Relaxed structures: NbO2

The crystal structure of NbO2 was changed from rutile to fluorite or anatase. The composition was held, and the atoms and the lattice relaxed within each structure's symmetry.

NbO2 (P42/mnm), unstable to distortion according to a learned potential, relaxed in LDA (GPAW):
{"group": "P4_2/mnm", "cell": {"a": 4.862, "c": 2.862}, "sites": [["Nb", "2a", 0, 0, 0], ["O", "4f", 0.2107, 0.7893, 0.5]]}

NbO2 (Fm-3m), relaxed in LDA (GPAW):
{"group": "Fm-3m", "cell": {"a": 4.89}, "sites": [["Nb", "4a", 0, 0, 0], ["O", "8c", 0.25, 0.25, 0.25]]}

NbO2 (I41/amd), unstable to distortion according to a learned potential, relaxed in LDA (GPAW):
{"group": "I4_1/amd", "origin": 2, "cell": {"a": 3.959, "c": 8.604}, "sites": [["Nb", "4a", 0, 0.25, 0.875], ["O", "8e", 0, 0.25, 0.121]]}
